Relaxed structures: Bi2AsSe

Films of Bi2AsSe were cut with (10-10) or (11-20) faces. Each has the bulk's composition, and bare surfaces. The in-plane lattice was held at the bulk's, and all atoms relaxed.

Bi2AsSe (R-3m), relaxed in PBEsol:
{"group": "R-3m", "cell": {"a": 4.075, "c": 22.365}, "sites": [["As", "3a", 0, 0, 0], ["Bi", "6c", 0, 0, 0.2534], ["Se", "3b", 0, 0, 0.5]]}

The (10-10) surface of Bi2AsSe (R-3m), 10.6 Å film, relaxed in r2SCAN:
36
Lattice="4.127 0 0 0 22.449 0 0 0 22.4079" pbc="T T F"
Bi 2.064 0.062 5.881
Se 2.064 4.019 6.299
As 2.064 14.837 6.701
Bi 2.064 9.872 6.872
Bi 0 2.047 7.098
As 0 8.101 7.361
Se 0 18.299 7.507
Bi 0 13.482 8.02
Bi 2.064 5.702 8.508
As 2.064 21.849 8.493
Bi 2.064 16.75 8.654
Se 2.064 11.152 9.334
Bi 0 20.21 9.617
Se 0 4.233 9.719
Bi 0 9.162 10.118
Bi 2.064 1.457 10.482
As 0 14.863 10.537
As 2.064 7.483 11.204
Se 2.064 18.708 11.204
As 0 0.103 11.871
Bi 2.064 13.509 11.926
Bi 0 5.805 12.29
Se 0 10.733 12.688
Bi 0 17.205 12.791
Se 2.064 3.814 13.074
Bi 2.064 20.665 13.754
Bi 2.064 9.264 13.9
As 2.064 15.566 13.915
Bi 0 1.484 14.388
Se 0 19.116 14.901
As 0 6.865 15.047
Bi 0 12.919 15.31
Bi 2.064 5.094 15.536
As 2.064 0.129 15.707
Se 2.064 10.947 16.109
Bi 2.064 14.904 16.527

The (10-10) surface of Bi2AsSe (R-3m), 10.6 Å film, relaxed in PBEsol:
36
Lattice="4.0746 0 0 0 22.3694 0 0 0 22.4079" pbc="T T F"
Bi 2.037 0.008 5.915
Se 2.037 3.945 6.416
As 2.037 14.765 6.743
Bi 2.037 9.883 6.928
Bi 0 2.056 7.229
As 0 8.077 7.413
Se 0 18.178 7.627
Bi 0 13.396 8.068
As 2.037 21.873 8.528
Bi 2.037 5.764 8.571
Bi 2.037 16.605 8.782
Se 2.037 11.166 9.408
Se 0 4.19 9.742
Bi 0 20.174 9.663
Bi 0 9.169 10.131
Bi 2.037 1.628 10.511
As 0 14.76 10.588
As 2.037 7.456 11.204
Se 2.037 18.641 11.204
As 0 0.153 11.82
Bi 2.037 13.284 11.897
Bi 0 5.744 12.277
Se 0 10.723 12.665
Bi 0 17.108 12.745
Se 2.037 3.747 13
Bi 2.037 20.678 13.626
Bi 2.037 9.149 13.837
As 2.037 15.41 13.879
Bi 0 1.517 14.34
Se 0 19.104 14.781
As 0 6.836 14.995
Bi 0 12.856 15.178
Bi 2.037 5.03 15.48
As 2.037 0.148 15.665
Se 2.037 10.968 15.992
Bi 2.037 14.905 16.493

The (11-20) surface of Bi2AsSe (R-3m), 10.2 Å film, relaxed in r2SCAN:
20
Lattice="7.8532 -0.0223 0 -2.1495 6.8174 0 0 0 21.1475" pbc="T T F"
Bi 0.958 1.23 6.183
Bi 4.746 5.565 6.183
As -1.075 3.409 6.401
Se 3.927 -0.011 6.468
Bi 5.424 1.769 8.322
Bi 0.279 5.026 8.322
As 0 0 8.475
Se 2.852 3.398 8.574
Se 3.927 -0.011 10.574
Bi 1.548 1.849 10.574
As -1.075 3.409 10.574
Bi 4.156 4.946 10.574
Se 2.852 3.398 12.574
As 0 0 12.673
Bi 5.424 1.769 12.826
Bi 0.279 5.026 12.826
Se 3.927 -0.011 14.679
As -1.075 3.409 14.747
Bi 0.958 1.23 14.964
Bi 4.746 5.565 14.964

The (11-20) surface of Bi2AsSe (R-3m), 10.2 Å film, relaxed in PBEsol:
20
Lattice="7.8188 -0.0014 0 -2.1222 6.7308 0 0 0 21.1475" pbc="T T F"
Bi 0.986 1.222 6.337
Bi 4.711 5.508 6.337
As -1.061 3.365 6.443
Se 3.909 -0.001 6.527
Bi 5.395 1.767 8.369
Bi 0.301 4.962 8.369
Se 2.848 3.365 8.529
As 0 0 8.627
Se 3.909 -0.001 10.574
Bi 1.542 1.84 10.574
As -1.061 3.365 10.574
Bi 4.155 4.889 10.574
As 0 0 12.52
Se 2.848 3.365 12.619
Bi 5.395 1.767 12.778
Bi 0.301 4.962 12.778
Se 3.909 -0.001 14.62
As -1.061 3.365 14.704
Bi 0.986 1.222 14.81
Bi 4.711 5.508 14.81
